Relaxed structures: SrF2

Biaxial strain was applied to SrF2 in the (110) plane. Positive strain is tensile. The atoms and the rest of the lattice relaxed, so that the only stress is the imposed one.

SrF2 (Fm-3m), relaxed in rSCAN (GPAW):
{"group": "Fm-3m", "cell": {"a": 5.778}, "sites": [["F", "8c", 0.25, 0.25, 0.25], ["Sr", "4a", 0, 0, 0]]}

SrF2 (Fm-3m), relaxed in PBE+D3(BJ)+SOC (SIESTA):
{"group": "Fm-3m", "cell": {"a": 5.792}, "sites": [["F", "8c", 0.25, 0.25, 0.25], ["Sr", "4a", 0, 0, 0]]}

SrF2 (Fm-3m), -2% biaxial strain in the (110) plane, relaxed in PBEsol (VASP):
{"group": "Immm", "cell": {"a": 3.997, "b": 4.15, "c": 5.652}, "sites": [["F", "4j", 0, 0.5, 0.2462], ["Sr", "2a", 0, 0, 0]]}

SrF2 (Fm-3m), -2% biaxial strain in the (110) plane, relaxed in LDA (GPAW):
{"group": "Immm", "cell": {"a": 3.929, "b": 4.084, "c": 5.557}, "sites": [["F", "4j", 0, 0.5, 0.2456], ["Sr", "2a", 0, 0, 0]]}

SrF2 (Fm-3m), -2% biaxial strain in the (110) plane, relaxed in PBE+D3(BJ)+SOC (SIESTA):
{"group": "Immm", "cell": {"a": 4.014, "b": 4.168, "c": 5.677}, "sites": [["F", "4j", 0, 0.5, 0.2461], ["Sr", "2a", 0, 0, 0]]}

SrF2 (Fm-3m), -1% biaxial strain in the (110) plane, relaxed in PBEsol (VASP):
{"group": "Immm", "cell": {"a": 4.037, "b": 4.114, "c": 5.71}, "sites": [["F", "4j", 0, 0.5, 0.2482], ["Sr", "2a", 0, 0, 0]]}

SrF2 (Fm-3m), -1% biaxial strain in the (110) plane, relaxed in LDA (GPAW):
{"group": "Immm", "cell": {"a": 3.97, "b": 4.046, "c": 5.614}, "sites": [["F", "4j", 0, 0.5, 0.2479], ["Sr", "2a", 0, 0, 0]]}

SrF2 (Fm-3m), -1% biaxial strain in the (110) plane, relaxed in PBE+D3(BJ)+SOC (SIESTA):
{"group": "Immm", "cell": {"a": 4.055, "b": 4.131, "c": 5.735}, "sites": [["F", "4j", 0, 0.5, 0.2481], ["Sr", "2a", 0, 0, 0]]}

SrF2 (Fm-3m), +1% biaxial strain in the (110) plane, relaxed in LDA (GPAW):
{"group": "Immm", "cell": {"a": 3.974, "b": 4.05, "c": 5.727}, "sites": [["F", "4j", 0, 0.5, 0.2481], ["Sr", "2a", 0, 0, 0]]}

SrF2 (Fm-3m), +1% biaxial strain in the (110) plane, relaxed in PBE+D3(BJ)+SOC (SIESTA):
{"group": "Immm", "cell": {"a": 4.06, "b": 4.137, "c": 5.85}, "sites": [["F", "4j", 0, 0.5, 0.2483], ["Sr", "2a", 0, 0, 0]]}

SrF2 (Fm-3m), +2% biaxial strain in the (110) plane, relaxed in PBEsol (VASP):
{"group": "Immm", "cell": {"a": 4.01, "b": 4.16, "c": 5.883}, "sites": [["F", "4j", 0, 0.5, 0.2469], ["Sr", "2a", 0, 0, 0]]}

SrF2 (Fm-3m), +2% biaxial strain in the (110) plane, relaxed in LDA (GPAW):
{"group": "Immm", "cell": {"a": 3.939, "b": 4.09, "c": 5.784}, "sites": [["F", "4j", 0, 0.5, 0.2463], ["Sr", "2a", 0, 0, 0]]}

SrF2 (Fm-3m), +2% biaxial strain in the (110) plane, relaxed in rSCAN (GPAW):
{"group": "Immm", "cell": {"a": 4.017, "b": 4.167, "c": 5.893}, "sites": [["F", "4j", 0, 0.5, 0.2467], ["Sr", "2a", 0, 0, 0]]}

SrF2 (Fm-3m), +2% biaxial strain in the (110) plane, relaxed in PBE+D3(BJ)+SOC (SIESTA):
{"group": "Immm", "cell": {"a": 4.025, "b": 4.178, "c": 5.908}, "sites": [["F", "4j", 0, 0.5, 0.2467], ["Sr", "2a", 0, 0, 0]]}

SrF2 (Fm-3m), +2% biaxial strain in the (110) plane, other dimensions held, relaxed in PBEsol (VASP):
{"group": "Immm", "cell": {"a": 4.078, "b": 4.16, "c": 5.883}, "sites": [["F", "4j", 0, 0.5, 0.2485], ["Sr", "2a", 0, 0, 0]]}

SrF2 (Fm-3m), +2% biaxial strain in the (110) plane, other dimensions held, relaxed in LDA (GPAW):
{"group": "Immm", "cell": {"a": 4.01, "b": 4.09, "c": 5.784}, "sites": [["F", "4j", 0, 0.5, 0.2482], ["Sr", "2a", 0, 0, 0]]}

SrF2 (Fm-3m), +2% biaxial strain in the (110) plane, other dimensions held, relaxed in PBE+D3(BJ)+SOC (SIESTA):
{"group": "Immm", "cell": {"a": 4.096, "b": 4.178, "c": 5.908}, "sites": [["F", "4j", 0, 0.5, 0.2485], ["Sr", "2a", 0, 0, 0]]}
